Relaxed structures: Zr

The crystal structure of Zr was changed from bcc to Ibam, fcc or hcp. The composition was held, and the atoms and the lattice relaxed within each structure's symmetry.

Zr (Ibam), relaxed in PBEsol (GPAW):
{"group": "Ibam", "cell": {"a": 5.317, "b": 8.221, "c": 6.138}, "sites": [["Zr", "4a", 0, 0, 0.25], ["Zr", "8j", 0.0741, 0.3236, 0]]}
